Relaxed structures: Pt5InAs

Biaxial strain was applied to Pt5InAs in the (100) plane. Positive strain is tensile. Indices refer to the conventional cell of the ordered crystal (P4/mmm). The atoms and the rest of the lattice relaxed, so that the only stress is the imposed one.

Pt5InAs (P4/mmm), +1% biaxial strain in the (100) plane, relaxed in PBE (VASP):
{"group": "Pmmm", "cell": {"a": 4.007, "b": 4.099, "c": 7.226}, "sites": [["As", "1c", 0, 0, 0.5], ["In", "1f", 0.5, 0.5, 0], ["Pt", "1a", 0, 0, 0], ["Pt", "2r", 0, 0.5, 0.2863], ["Pt", "2s", 0.5, 0, 0.285]]}

Pt5InAs (P4/mmm), +2% biaxial strain in the (100) plane, relaxed in PBE (VASP):
{"group": "Pmmm", "cell": {"a": 3.954, "b": 4.14, "c": 7.298}, "sites": [["As", "1c", 0, 0, 0.5], ["In", "1f", 0.5, 0.5, 0], ["Pt", "1a", 0, 0, 0], ["Pt", "2r", 0, 0.5, 0.287], ["Pt", "2s", 0.5, 0, 0.2842]]}

Pt5InAs (P4/mmm), +3% biaxial strain in the (100) plane, relaxed in PBE (VASP):
{"group": "Pmmm", "cell": {"a": 3.9, "b": 4.18, "c": 7.369}, "sites": [["As", "1c", 0, 0, 0.5], ["In", "1f", 0.5, 0.5, 0], ["Pt", "1a", 0, 0, 0], ["Pt", "2r", 0, 0.5, 0.2876], ["Pt", "2s", 0.5, 0, 0.2833]]}

Pt5InAs (P4/mmm), +3% biaxial strain in the (100) plane, other dimensions held, relaxed in PBE (VASP):
{"group": "Pmmm", "cell": {"a": 4.059, "b": 4.18, "c": 7.369}, "sites": [["As", "1c", 0, 0, 0.5], ["In", "1f", 0.5, 0.5, 0], ["Pt", "1a", 0, 0, 0], ["Pt", "2r", 0, 0.5, 0.2852], ["Pt", "2s", 0.5, 0, 0.2842]]}
